Relaxed structures: Ga2Al2N3P

In Ga2Al2N3P, a fraction x of the Ga atoms was replaced by In. Every composition used one cell of 16 atoms with 4 of these sites, and the atoms and the lattice relaxed.

InGa3Al4N6P2 (Cm), relaxed in PBEsol (VASP):
{"group": "Cm", "cell": {"a": 11.535, "b": 6.808, "c": 6.672, "beta": 124.83}, "sites": [["Al", "4b", 0.2605, 0.2262, 0.762], ["Al", "4b", 0.2624, 0.2761, 0.2627], ["Ga", "2a", 0.4881, 0.5, 0.7202], ["Ga", "2a", 0.4887, 0, 0.2205], ["Ga", "2a", 0.4915, 0.5, 0.258], ["In", "2a", 0.4872, 0, 0.7602], ["N", "2a", 0.132, 0, 0.6311], ["N", "2a", 0.1405, 0.5, 0.1526], ["N", "4b", 0.3621, 0.266, 0.6118], ["N", "4b", 0.3699, 0.2506, 0.1183], ["P", "2a", 0.1301, 0, 0.1266], ["P", "2a", 0.1321, 0.5, 0.6211]]}

InGaAl2N3P (Cm), relaxed in r2SCAN (VASP):
{"group": "Cm", "cell": {"a": 6.728, "b": 6.897, "c": 4.809, "beta": 90.74}, "sites": [["Al", "4b", 0.4983, 0.225, 0.5213], ["Ga", "2a", 0.2659, 0, 0.9744], ["In", "2a", 0.2299, 0.5, 0.9793], ["N", "2a", 0.4896, 0, 0.2839], ["N", "4b", 0.2521, 0.2357, 0.7254], ["P", "2a", 0.014, 0, 0.269]]}

InGaAl2N3P (Cm), relaxed in PBEsol (VASP):
{"group": "Cm", "cell": {"a": 6.726, "b": 6.9, "c": 4.794, "beta": 90.86}, "sites": [["Al", "4b", 0.4981, 0.2243, 0.5219], ["Ga", "2a", 0.2662, 0, 0.9736], ["In", "2a", 0.2301, 0.5, 0.9789], ["N", "2a", 0.489, 0, 0.2814], ["N", "4b", 0.2519, 0.2353, 0.7264], ["P", "2a", 0.0146, 0, 0.2697]]}

In3GaAl4N6P2 (Cm), relaxed in PBEsol (VASP):
{"group": "Cm", "cell": {"a": 11.823, "b": 7.004, "c": 6.765, "beta": 124.55}, "sites": [["Al", "4b", 0.2599, 0.2242, 0.761], ["Al", "4b", 0.2611, 0.2779, 0.2619], ["Ga", "2a", 0.4877, 0.5, 0.725], ["In", "2a", 0.4857, 0, 0.2166], ["In", "2a", 0.4879, 0, 0.7551], ["In", "2a", 0.4891, 0.5, 0.2579], ["N", "2a", 0.1416, 0, 0.6529], ["N", "2a", 0.1487, 0.5, 0.1476], ["N", "4b", 0.3555, 0.2511, 0.1045], ["N", "4b", 0.3639, 0.2652, 0.6132], ["P", "2a", 0.1374, 0, 0.1263], ["P", "2a", 0.1411, 0.5, 0.6375]]}

In2Al2N3P (Cmm2), relaxed in r2SCAN (VASP):
{"group": "Cmm2", "cell": {"a": 6.802, "b": 7.086, "c": 4.965}, "sites": [["Al", "4e", 0, 0.2769, 0.4805], ["In", "4d", 0.2337, 0.5, 0.0249], ["N", "2b", 0, 0.5, 0.6989], ["N", "4c", 0.25, 0.25, 0.2879], ["P", "2a", 0, 0, 0.7146]]}

In2Al2N3P (Cmm2), relaxed in PBEsol (VASP):
{"group": "Cmm2", "cell": {"a": 6.798, "b": 7.096, "c": 4.941}, "sites": [["Al", "4e", 0, 0.2778, 0.48], ["In", "4d", 0.2341, 0.5, 0.0255], ["N", "2b", 0, 0.5, 0.7015], ["N", "4c", 0.25, 0.25, 0.2872], ["P", "2a", 0, 0, 0.713]]}
